Relaxed structures: CrN2

Films of CrN2 with (11-20) faces were cut to different thicknesses. Each has the bulk's composition, and bare surfaces. The in-plane lattice was held at the bulk's, and all atoms relaxed.

CrN2 (P-6m2), relaxed in r2SCAN:
{"group": "P-6m2", "cell": {"a": 2.707, "c": 3.678}, "sites": [["Cr", "1a", 0, 0, 0], ["N", "2h", "1/3", "2/3", 0.3169]]}

The (11-20) surface of CrN2 (P-6m2), 5.4 Å film, spin-polarized, relaxed in r2SCAN (doubtful):
12
Lattice="3.6783 0 0 0 4.688 0 0 0 17.0249" pbc="T T F"
N 1.221 0.758 6.437
N 2.457 0.758 6.437
Cr 0 2.277 6.51
Cr 0 0.014 7.796
N 1.173 3.175 7.823
N 2.506 3.175 7.823
N 1.173 0.831 9.202
N 2.506 0.831 9.202
Cr 0 2.358 9.229
Cr 0 4.621 10.515
N 1.221 3.102 10.588
N 2.457 3.102 10.588

The (11-20) surface of CrN2 (P-6m2), 5.4 Å film, spin-polarized, relaxed in PBEsol:
12
Lattice="3.6818 0 0 0 4.6476 0 0 0 17.0249" pbc="T T F"
N 1.217 0.795 6.52
N 2.464 0.795 6.52
Cr 0 2.258 6.594
N 1.18 3.117 7.845
N 2.502 3.117 7.845
Cr 0 4.634 7.822
N 1.18 0.794 9.18
N 2.502 0.794 9.18
Cr 0 2.311 9.203
Cr 0 4.582 10.431
N 1.217 3.119 10.505
N 2.464 3.119 10.505

The (11-20) surface of CrN2 (P-6m2), 6.7 Å film, spin-polarized, relaxed in r2SCAN (doubtful):
15
Lattice="3.6783 0 0 0 4.688 0 0 0 18.3666" pbc="T T F"
N 1.221 0.756 6.448
N 2.458 0.756 6.448
Cr 0 2.27 6.508
N 1.174 3.162 7.814
N 2.505 3.162 7.814
Cr 0 4.686 7.815
N 1.169 0.82 9.183
N 2.509 0.82 9.183
Cr 0 2.373 9.183
N 1.174 3.162 10.552
N 2.505 3.162 10.552
Cr 0 4.686 10.551
N 1.221 0.756 11.918
N 2.458 0.756 11.918
Cr 0 2.27 11.858

The (11-20) surface of CrN2 (P-6m2), 6.7 Å film, spin-polarized, relaxed in PBEsol:
15
Lattice="3.6818 0 0 0 4.6476 0 0 0 18.3666" pbc="T T F"
N 1.217 0.793 6.525
N 2.465 0.793 6.525
Cr 0 2.259 6.571
N 1.178 3.117 7.839
N 2.504 3.117 7.839
Cr 0 4.632 7.834
N 1.174 0.778 9.183
N 2.508 0.778 9.183
Cr 0 2.329 9.183
N 1.178 3.117 10.527
N 2.504 3.117 10.527
Cr 0 4.632 10.532
N 1.217 0.793 11.841
N 2.465 0.793 11.841
Cr 0 2.259 11.796

The (11-20) surface of CrN2 (P-6m2), 8.0 Å film, spin-polarized, relaxed in r2SCAN (doubtful):
18
Lattice="3.6783 0 0 0 4.688 0 0 0 19.7082" pbc="T T F"
N 1.221 0.75 6.438
N 2.457 0.75 6.438
Cr 0 2.269 6.494
N 1.172 3.151 7.809
N 2.506 3.151 7.809
Cr 0 4.684 7.804
N 1.168 0.815 9.175
N 2.51 0.815 9.175
Cr 0 2.369 9.186
Cr 0 0.025 10.522
N 1.168 3.159 10.533
N 2.51 3.159 10.533
N 1.172 0.807 11.9
N 2.506 0.807 11.9
Cr 0 2.34 11.904
Cr 0 4.613 13.214
N 1.221 3.094 13.27
N 2.457 3.094 13.27

The (11-20) surface of CrN2 (P-6m2), 8.0 Å film, spin-polarized, relaxed in PBEsol:
18
Lattice="3.6818 0 0 0 4.6476 0 0 0 19.7082" pbc="T T F"
N 1.217 0.792 6.525
N 2.465 0.792 6.525
Cr 0 2.268 6.569
N 1.176 3.111 7.844
N 2.506 3.111 7.844
Cr 0 4.632 7.829
N 1.172 0.778 9.176
N 2.51 0.778 9.176
Cr 0 2.328 9.195
Cr 0 0.004 10.514
N 1.172 3.102 10.532
N 2.51 3.102 10.532
N 1.176 0.788 11.864
N 2.506 0.788 11.864
Cr 0 2.308 11.88
Cr 0 4.592 13.139
N 1.217 3.116 13.183
N 2.465 3.116 13.183

The (11-20) surface of CrN2 (P-6m2), 9.4 Å film, spin-polarized, relaxed in r2SCAN (doubtful):
21
Lattice="3.6783 0 0 0 4.688 0 0 0 21.0498" pbc="T T F"
N 1.221 0.745 6.431
N 2.457 0.745 6.431
Cr 0 2.264 6.486
N 1.172 3.147 7.8
N 2.506 3.147 7.8
Cr 0 4.68 7.798
N 1.167 0.81 9.171
N 2.511 0.81 9.171
Cr 0 2.368 9.179
Cr 0 0.02 10.525
N 1.167 3.151 10.525
N 2.511 3.151 10.525
N 1.167 0.81 11.879
N 2.511 0.81 11.879
Cr 0 2.368 11.871
N 1.172 3.147 13.25
N 2.506 3.147 13.25
Cr 0 4.68 13.252
N 1.221 0.745 14.619
N 2.457 0.745 14.619
Cr 0 2.264 14.564

The (11-20) surface of CrN2 (P-6m2), 9.4 Å film, spin-polarized, relaxed in PBEsol:
21
Lattice="3.6818 0 0 0 4.6476 0 0 0 21.0498" pbc="T T F"
N 1.217 0.791 6.528
N 2.465 0.791 6.528
Cr 0 2.266 6.567
N 1.176 3.113 7.84
N 2.506 3.113 7.84
Cr 0 4.631 7.832
N 1.171 0.777 9.181
N 2.511 0.777 9.181
Cr 0 2.329 9.189
Cr 0 0.001 10.525
N 1.171 3.101 10.525
N 2.511 3.101 10.525
N 1.171 0.777 11.868
N 2.511 0.777 11.868
Cr 0 2.329 11.86
N 1.176 3.113 13.21
N 2.506 3.113 13.21
Cr 0 4.631 13.218
N 1.217 0.791 14.522
N 2.465 0.791 14.522
Cr 0 2.266 14.483
